Relaxed structures: In6GaPAs6

In In6GaPAs6, every P atom was replaced by N or Sb. Each began in the structure of In6GaPAs6, and the atoms and the lattice relaxed within its symmetry.

In6GaNAs6 (R3m), unstable to distortion according to a learned potential, relaxed in PBEsol (VASP):
{"group": "R3m", "cell": {"a": 4.179, "c": 71.782}, "sites": [["As", "3a", 0, 0, 0.1481], ["As", "3a", 0, 0, 0.2816], ["As", "3a", 0, 0, 0.4315], ["As", "3a", 0, 0, 0.5653], ["As", "3a", 0, 0, 0.7148], ["As", "3a", 0, 0, 0.9982], ["Ga", "3a", 0, 0, 0.5311], ["In", "3a", 0, 0, 0.1118], ["In", "3a", 0, 0, 0.245], ["In", "3a", 0, 0, 0.395], ["In", "3a", 0, 0, 0.6783], ["In", "3a", 0, 0, 0.8289], ["In", "3a", 0, 0, 0.9616], ["N", "3a", 0, 0, 0.8587]]}

In6GaSbAs6 (R3m), relaxed in PBEsol (VASP):
{"group": "R3m", "cell": {"a": 4.309, "c": 73.873}, "sites": [["As", "3a", 0, 0, 0.0003], ["As", "3a", 0, 0, 0.2861], ["As", "3a", 0, 0, 0.4288], ["As", "3a", 0, 0, 0.5718], ["As", "3a", 0, 0, 0.7146], ["As", "3a", 0, 0, 0.8576], ["Ga", "3a", 0, 0, 0.462], ["In", "3a", 0, 0, 0.036], ["In", "3a", 0, 0, 0.179], ["In", "3a", 0, 0, 0.3218], ["In", "3a", 0, 0, 0.6076], ["In", "3a", 0, 0, 0.7503], ["In", "3a", 0, 0, 0.8933], ["Sb", "3a", 0, 0, 0.1408]]}
